Relaxed structures: AuRhO2

Films of AuRhO2 with (10-10) faces were cut to different thicknesses. Each has the bulk's composition, and bare surfaces. Indices refer to the conventional cell of the ordered crystal (P63/mmc). The in-plane lattice was held at the bulk's, and all atoms relaxed.

AuRhO2 (P63/mmc), relaxed in HSE06:
{"group": "P6_3/mmc", "cell": {"a": 3.094, "c": 12.143}, "sites": [["Au", "2c", "1/3", "2/3", 0.25], ["O", "4f", "1/3", "2/3", 0.0807], ["Rh", "2a", 0, 0, 0]]}

AuRhO2 (P63/mmc), relaxed in r2SCAN+D3(BJ):
{"group": "P6_3/mmc", "cell": {"a": 3.082, "c": 12.228}, "sites": [["Au", "2c", "1/3", "2/3", 0.25], ["O", "4f", "1/3", "2/3", 0.0817], ["Rh", "2a", 0, 0, 0]]}

The (10-10) surface of AuRhO2 (P63/mmc), 5.3 Å film, relaxed in HSE06:
16
Lattice="3.0938 0 0 0 12.1444 0 0 0 17.4289" pbc="T T F"
O 0 1.027 6.567
Au 0 3.036 6.553
O 0 5.046 6.567
Rh 1.547 0.114 7.395
Rh 1.547 5.958 7.395
O 0 7.031 8.252
Au 0 9.108 8.295
O 0 11.186 8.252
Au 1.547 3.036 9.134
O 1.547 0.959 9.176
O 1.547 5.113 9.176
Rh 0 6.186 10.034
Rh 0 12.031 10.034
O 1.547 7.099 10.862
Au 1.547 9.108 10.876
O 1.547 11.118 10.862

The (10-10) surface of AuRhO2 (P63/mmc), 5.3 Å film, relaxed in PBEsol:
16
Lattice="3.0685 0 0 0 12.2117 0 0 0 17.4289" pbc="T T F"
O 0 1.049 6.576
O 0 5.057 6.576
Au 0 3.053 6.66
Rh 1.534 0.109 7.386
Rh 1.534 5.996 7.386
O 0 7.079 8.204
O 0 11.238 8.204
Au 0 9.159 8.296
Au 1.534 3.053 9.133
O 1.534 0.973 9.225
O 1.534 5.133 9.225
Rh 0 6.215 10.043
Rh 0 12.102 10.043
Au 1.534 9.159 10.769
O 1.534 7.155 10.853
O 1.534 11.163 10.853

The (10-10) surface of AuRhO2 (P63/mmc), 5.3 Å film, relaxed in r2SCAN:
16
Lattice="3.0958 0 0 0 12.2424 0 0 0 17.4289" pbc="T T F"
O 0 1.047 6.558
Au 0 3.061 6.602
O 0 5.074 6.558
Rh 1.548 0.111 7.383
Rh 1.548 6.01 7.383
O 0 7.098 8.232
O 0 11.266 8.232
Au 0 9.182 8.295
Au 1.548 3.061 9.134
O 1.548 0.977 9.197
O 1.548 5.144 9.197
Rh 0 6.232 10.046
Rh 0 12.131 10.046
Au 1.548 9.182 10.827
O 1.548 7.168 10.87
O 1.548 11.195 10.87

The (10-10) surface of AuRhO2 (P63/mmc), 5.3 Å film, relaxed in r2SCAN+D3(BJ):
16
Lattice="3.0813 0 0 0 12.2299 0 0 0 17.4289" pbc="T T F"
O 0 1.045 6.552
Au 0 3.057 6.597
O 0 5.07 6.552
Rh 1.541 0.109 7.381
Rh 1.541 6.006 7.381
O 0 7.093 8.236
O 0 11.252 8.236
Au 0 9.172 8.297
Au 1.541 3.057 9.132
O 1.541 0.978 9.193
O 1.541 5.137 9.193
Rh 0 6.224 10.048
Rh 0 12.121 10.048
Au 1.541 9.172 10.832
O 1.541 7.16 10.877
O 1.541 11.185 10.877

The (10-10) surface of AuRhO2 (P63/mmc), 8.0 Å film, relaxed in HSE06:
24
Lattice="3.0938 0 0 0 12.1444 0 0 0 20.0863" pbc="T T F"
O 0 1.019 6.569
Au 0 3.036 6.561
O 0 5.053 6.569
Rh 1.547 0.081 7.383
Rh 1.547 5.992 7.383
O 0 7.062 8.253
Au 0 9.108 8.275
O 0 11.155 8.253
O 1.547 0.95 9.144
Au 1.547 3.036 9.12
O 1.547 5.122 9.144
Rh 0 0 10.043
Rh 0 6.072 10.043
O 1.547 7.022 10.943
O 1.547 11.194 10.943
Au 1.547 9.108 10.967
O 0 0.989 11.833
Au 0 3.036 11.811
O 0 5.083 11.833
Rh 1.547 6.153 12.703
Rh 1.547 12.064 12.703
O 0 7.091 13.517
Au 0 9.108 13.525
O 0 11.126 13.517

The (10-10) surface of AuRhO2 (P63/mmc), 8.0 Å film, relaxed in PBEsol:
24
Lattice="3.0685 0 0 0 12.2117 0 0 0 20.0863" pbc="T T F"
O 0 1.039 6.581
O 0 5.067 6.581
Au 0 3.053 6.683
Rh 1.534 0.072 7.373
Rh 1.534 6.034 7.373
O 0 7.107 8.252
Au 0 9.159 8.342
O 0 11.21 8.252
O 1.534 0.957 9.16
Au 1.534 3.053 9.164
O 1.534 5.149 9.16
Rh 0 0 10.043
Rh 0 6.106 10.043
O 1.534 7.063 10.926
Au 1.534 9.159 10.922
O 1.534 11.255 10.926
Au 0 3.053 11.744
O 0 1.002 11.834
O 0 5.104 11.834
Rh 1.534 6.178 12.714
Rh 1.534 12.14 12.714
Au 0 9.159 13.404
O 0 7.145 13.505
O 0 11.173 13.505

The (10-10) surface of AuRhO2 (P63/mmc), 8.0 Å film, relaxed in r2SCAN:
24
Lattice="3.0958 0 0 0 12.2424 0 0 0 20.0863" pbc="T T F"
O 0 1.038 6.557
Au 0 3.061 6.612
O 0 5.083 6.557
Rh 1.548 0.076 7.363
Rh 1.548 6.045 7.363
O 0 7.127 8.246
O 0 11.236 8.246
Au 0 9.182 8.301
O 1.548 0.964 9.147
Au 1.548 3.061 9.139
O 1.548 5.157 9.147
Rh 0 0 10.043
Rh 0 6.121 10.043
O 1.548 7.085 10.94
Au 1.548 9.182 10.948
O 1.548 11.278 10.94
O 0 1.006 11.841
Au 0 3.061 11.785
O 0 5.115 11.841
Rh 1.548 6.198 12.723
Rh 1.548 12.166 12.723
O 0 7.159 13.529
Au 0 9.182 13.475
O 0 11.204 13.529

The (10-10) surface of AuRhO2 (P63/mmc), 8.0 Å film, relaxed in r2SCAN+D3(BJ):
24
Lattice="3.0813 0 0 0 12.2299 0 0 0 20.0863" pbc="T T F"
O 0 1.037 6.555
Au 0 3.057 6.615
O 0 5.078 6.555
Rh 1.541 0.074 7.364
Rh 1.541 6.041 7.364
O 0 7.123 8.251
Au 0 9.172 8.31
O 0 11.222 8.251
O 1.541 0.965 9.144
Au 1.541 3.057 9.141
O 1.541 5.15 9.144
Rh 0 0 10.043
Rh 0 6.115 10.043
O 1.541 7.08 10.942
Au 1.541 9.172 10.945
O 1.541 11.265 10.942
O 0 1.008 11.835
Au 0 3.057 11.777
O 0 5.107 11.835
Rh 1.541 6.189 12.722
Rh 1.541 12.156 12.722
O 0 7.152 13.531
Au 0 9.172 13.471
O 0 11.193 13.531

The (10-10) surface of AuRhO2 (P63/mmc), 10.6 Å film, relaxed in HSE06:
32
Lattice="3.0938 0 0 0 12.1444 0 0 0 22.7437" pbc="T T F"
O 0 1.021 6.565
Au 0 3.036 6.563
O 0 5.052 6.565
Rh 1.547 0.078 7.372
Rh 1.547 5.994 7.372
O 0 7.069 8.235
Au 0 9.108 8.248
O 0 11.148 8.235
O 1.547 0.936 9.137
Au 1.547 3.036 9.117
O 1.547 5.136 9.137
Rh 0 6.104 10.028
Rh 0 12.112 10.028
O 1.547 7.057 10.94
O 1.547 11.16 10.94
Au 1.547 9.108 10.958
O 0 0.985 11.804
Au 0 3.036 11.786
O 0 5.087 11.804
Rh 1.547 0.032 12.716
Rh 1.547 6.04 12.716
O 0 7.009 13.607
Au 0 9.108 13.626
O 0 11.208 13.607
O 1.547 0.997 14.508
Au 1.547 3.036 14.496
O 1.547 5.075 14.508
Rh 0 6.15 15.371
Rh 0 12.066 15.371
O 1.547 7.093 16.179
Au 1.547 9.108 16.181
O 1.547 11.124 16.179

The (10-10) surface of AuRhO2 (P63/mmc), 10.6 Å film, relaxed in PBEsol:
32
Lattice="3.0685 0 0 0 12.2117 0 0 0 22.7437" pbc="T T F"
O 0 1.042 6.596
O 0 5.064 6.596
Au 0 3.053 6.716
Rh 1.534 0.065 7.372
Rh 1.534 6.041 7.372
O 0 7.121 8.245
O 0 11.196 8.245
Au 0 9.159 8.332
O 1.534 0.935 9.166
Au 1.534 3.053 9.202
O 1.534 5.17 9.166
Rh 0 6.142 10.032
Rh 0 12.175 10.032
O 1.534 7.102 10.949
O 1.534 11.216 10.949
Au 1.534 9.159 10.976
O 0 0.996 11.795
Au 0 3.053 11.768
O 0 5.11 11.795
Rh 1.534 0.037 12.712
Rh 1.534 6.069 12.712
Au 0 9.159 13.542
O 0 7.041 13.578
O 0 11.276 13.578
Au 1.534 3.053 14.411
O 1.534 1.016 14.498
O 1.534 5.09 14.498
Rh 0 6.171 15.372
Rh 0 12.146 15.372
Au 1.534 9.159 16.028
O 1.534 7.147 16.147
O 1.534 11.17 16.147

The (10-10) surface of AuRhO2 (P63/mmc), 10.6 Å film, relaxed in r2SCAN:
32
Lattice="3.0958 0 0 0 12.2424 0 0 0 22.7437" pbc="T T F"
O 0 1.041 6.556
Au 0 3.061 6.621
O 0 5.081 6.556
Rh 1.548 0.072 7.352
Rh 1.548 6.049 7.352
O 0 7.137 8.227
O 0 11.226 8.227
Au 0 9.182 8.275
O 1.548 0.947 9.14
Au 1.548 3.061 9.149
O 1.548 5.174 9.14
Rh 0 6.156 10.024
Rh 0 12.208 10.024
O 1.548 7.122 10.942
O 1.548 11.242 10.942
Au 1.548 9.182 10.966
O 0 1.001 11.802
Au 0 3.061 11.778
O 0 5.12 11.802
Rh 1.548 0.035 12.72
Rh 1.548 6.087 12.72
O 0 7.069 13.603
Au 0 9.182 13.595
O 0 11.295 13.603
O 1.548 1.016 14.517
Au 1.548 3.061 14.468
O 1.548 5.105 14.517
Rh 0 6.194 15.392
Rh 0 12.17 15.392
Au 1.548 9.182 16.123
O 1.548 7.162 16.188
O 1.548 11.202 16.188

The (10-10) surface of AuRhO2 (P63/mmc), 10.6 Å film, relaxed in r2SCAN+D3(BJ):
32
Lattice="3.0813 0 0 0 12.2299 0 0 0 22.7437" pbc="T T F"
O 0 1.039 6.559
Au 0 3.057 6.631
O 0 5.075 6.559
Rh 1.541 0.07 7.357
Rh 1.541 6.045 7.357
O 0 7.132 8.237
O 0 11.212 8.237
Au 0 9.172 8.29
O 1.541 0.949 9.143
O 1.541 5.166 9.143
Au 1.541 3.057 9.16
Rh 0 6.149 10.027
Rh 0 12.196 10.027
O 1.541 7.117 10.945
O 1.541 11.228 10.945
Au 1.541 9.172 10.969
O 0 1.002 11.799
Au 0 3.057 11.775
O 0 5.113 11.799
Rh 1.541 0.034 12.717
Rh 1.541 6.081 12.717
O 0 7.064 13.601
Au 0 9.172 13.584
O 0 11.281 13.601
O 1.541 1.017 14.507
Au 1.541 3.057 14.453
O 1.541 5.097 14.507
Rh 0 6.185 15.386
Rh 0 12.16 15.386
Au 1.541 9.172 16.113
O 1.541 7.154 16.184
O 1.541 11.19 16.184

The (10-10) surface of AuRhO2 (P63/mmc), 13.3 Å film, relaxed in HSE06:
40
Lattice="3.0938 0 0 0 12.1444 0 0 0 25.401" pbc="T T F"
O 0 1.022 6.556
Au 0 3.036 6.556
O 0 5.05 6.556
Rh 1.547 0.079 7.362
Rh 1.547 5.993 7.362
O 0 7.069 8.221
Au 0 9.108 8.229
O 0 11.148 8.221
O 1.547 0.936 9.129
Au 1.547 3.036 9.113
O 1.547 5.136 9.129
Rh 0 6.107 10.017
Rh 0 12.109 10.017
O 1.547 7.064 10.924
Au 1.547 9.108 10.935
O 1.547 11.152 10.924
O 0 0.974 11.797
Au 0 3.036 11.781
O 0 5.098 11.797
Rh 1.547 0 12.701
Rh 1.547 6.072 12.701
O 0 7.046 13.604
Au 0 9.108 13.62
O 0 11.171 13.604
O 1.547 0.992 14.477
Au 1.547 3.036 14.466
O 1.547 5.08 14.477
Rh 0 0.035 15.384
Rh 0 6.037 15.384
O 1.547 7.008 16.272
Au 1.547 9.108 16.288
O 1.547 11.209 16.272
O 0 0.997 17.18
Au 0 3.036 17.172
O 0 5.076 17.18
Rh 1.547 6.152 18.039
Rh 1.547 12.065 18.039
O 0 7.094 18.845
Au 0 9.108 18.845
O 0 11.122 18.845

The (10-10) surface of AuRhO2 (P63/mmc), 13.3 Å film, relaxed in PBEsol:
40
Lattice="3.0685 0 0 0 12.2117 0 0 0 25.401" pbc="T T F"
O 0 1.043 6.598
O 0 5.062 6.598
Au 0 3.053 6.719
Rh 1.534 0.068 7.373
Rh 1.534 6.038 7.373
O 0 7.121 8.24
O 0 11.196 8.24
Au 0 9.159 8.316
O 1.534 0.934 9.171
Au 1.534 3.053 9.21
O 1.534 5.172 9.171
Rh 0 6.149 10.031
Rh 0 12.168 10.031
O 1.534 7.115 10.943
O 1.534 11.203 10.943
Au 1.534 9.159 10.972
O 0 0.98 11.801
Au 0 3.053 11.788
O 0 5.126 11.801
Rh 1.534 0 12.701
Rh 1.534 6.106 12.701
O 0 7.086 13.6
Au 0 9.159 13.613
O 0 11.232 13.6
Au 1.534 3.053 14.429
O 1.534 1.009 14.458
O 1.534 5.097 14.458
Rh 0 0.043 15.37
Rh 0 6.063 15.37
O 1.534 7.04 16.23
Au 1.534 9.159 16.191
O 1.534 11.278 16.23
Au 0 3.053 17.085
O 0 1.015 17.161
O 0 5.09 17.161
Rh 1.534 6.174 18.028
Rh 1.534 12.143 18.028
Au 0 9.159 18.682
O 0 7.149 18.803
O 0 11.168 18.803

The (10-10) surface of AuRhO2 (P63/mmc), 13.3 Å film, relaxed in r2SCAN:
40
Lattice="3.0958 0 0 0 12.2424 0 0 0 25.401" pbc="T T F"
O 0 1.042 6.546
O 0 5.079 6.546
Au 0 3.061 6.612
Rh 1.548 0.074 7.341
Rh 1.548 6.047 7.341
O 0 7.137 8.211
O 0 11.227 8.211
Au 0 9.182 8.253
O 1.548 0.947 9.132
Au 1.548 3.061 9.145
O 1.548 5.174 9.132
Rh 0 6.16 10.011
Rh 0 12.204 10.011
O 1.548 7.131 10.925
Au 1.548 9.182 10.945
O 1.548 11.232 10.925
O 0 0.988 11.795
Au 0 3.061 11.78
O 0 5.133 11.795
Rh 1.548 0 12.701
Rh 1.548 6.121 12.701
O 0 7.11 13.606
Au 0 9.182 13.621
O 0 11.254 13.606
O 1.548 1.01 14.476
Au 1.548 3.061 14.456
O 1.548 5.111 14.476
Rh 0 0.039 15.39
Rh 0 6.082 15.39
O 1.548 7.068 16.269
Au 1.548 9.182 16.256
O 1.548 11.296 16.269
Au 0 3.061 17.148
O 0 1.016 17.19
O 0 5.106 17.19
Rh 1.548 6.195 18.06
Rh 1.548 12.168 18.06
Au 0 9.182 18.789
O 0 7.163 18.855
O 0 11.2 18.855

The (10-10) surface of AuRhO2 (P63/mmc), 13.3 Å film, relaxed in r2SCAN+D3(BJ):
40
Lattice="3.0813 0 0 0 12.2299 0 0 0 25.401" pbc="T T F"
O 0 1.041 6.555
Au 0 3.057 6.629
O 0 5.074 6.555
Rh 1.541 0.072 7.352
Rh 1.541 6.043 7.352
O 0 7.132 8.227
O 0 11.213 8.227
Au 0 9.172 8.274
O 1.541 0.948 9.141
O 1.541 5.166 9.141
Au 1.541 3.057 9.164
Rh 0 6.153 10.02
Rh 0 12.192 10.02
O 1.541 7.126 10.932
O 1.541 11.219 10.932
Au 1.541 9.172 10.955
O 0 0.991 11.798
Au 0 3.057 11.785
O 0 5.124 11.798
Rh 1.541 0 12.701
Rh 1.541 6.115 12.701
O 0 7.105 13.603
Au 0 9.172 13.616
O 0 11.239 13.603
Au 1.541 3.057 14.446
O 1.541 1.011 14.469
O 1.541 5.104 14.469
Rh 0 0.038 15.381
Rh 0 6.077 15.381
Au 1.541 9.172 16.238
O 1.541 7.063 16.26
O 1.541 11.281 16.26
Au 0 3.057 17.127
O 0 1.017 17.174
O 0 5.098 17.174
Rh 1.541 6.187 18.049
Rh 1.541 12.158 18.049
O 0 7.156 18.846
Au 0 9.172 18.772
O 0 11.189 18.846
